Crystal record: TaPtNi2Al4 (R3m)

This crystal was derived from TiPtNi2Al4 (R3m; itself made from NiAl by substitution) by replacing Ti by Ta.

Structure relaxed by r2SCAN in a DFT program. Relaxed separately: the hybrid HSE06.

Computing times, on virtual CPUs of a shared AMD EPYC server
Method | k-points | One run
r2SCAN | 10×10×10 | 1.8 min on 1 CPU
r2SCAN (second run) | 10×10×10 | 78 s on 1 CPU
HSE06 | 8×8×8 | 49 s on 8 CPUs
One run is the wall time to compute the 8-atom cell from scratch, at fixed geometry with those k-points, plus any analysis of its bands, orbitals and charges, which differs between methods.

The properties listed below are for a state with no moment on Ni. HSE06 tends to make a metal's bands too wide and its moments too large, so a GGA is often nearer to measurement. The density of states is a broadened average over interpolated bands, and can be 20% or more from the value at the Fermi level itself.

data_TaPtNi2Al4
_symmetry_space_group_name_H-M 'R3m'
_symmetry_Int_Tables_number 160
_cell_length_a 4.122
_cell_length_b 4.122
_cell_length_c 23.365
_cell_angle_alpha 90
_cell_angle_beta 90
_cell_angle_gamma 120
loop_
_atom_site_label
_atom_site_fract_x
_atom_site_fract_y
_atom_site_fract_z
Al1 0 0 0.6571
Al2 0 0 0.8633
Al3 0 0 0.1214
Al4 0 0 0.3814
Ta1 0 0 0.2576
Ni1 0 0 0.9653
Ni2 0 0 0.7604
Pt1 0 0 0.4935

Formation energy (eV/atom): r2SCAN gives −0.545, HSE06 gives −0.599
Volume per atom (Å³): r2SCAN gives 14.33, HSE06 gives 14.23
Density of states at E_F (states/eV per atom): r2SCAN gives 0.29, HSE06 gives 0.22

It has no band gap in r2SCAN, and the states at the Fermi level are mainly Ta d, Ni d and Al p. It has none in HSE06 either. The machine-learned potential SevenNet-0 has no result, as it relaxes the crystal to another structure.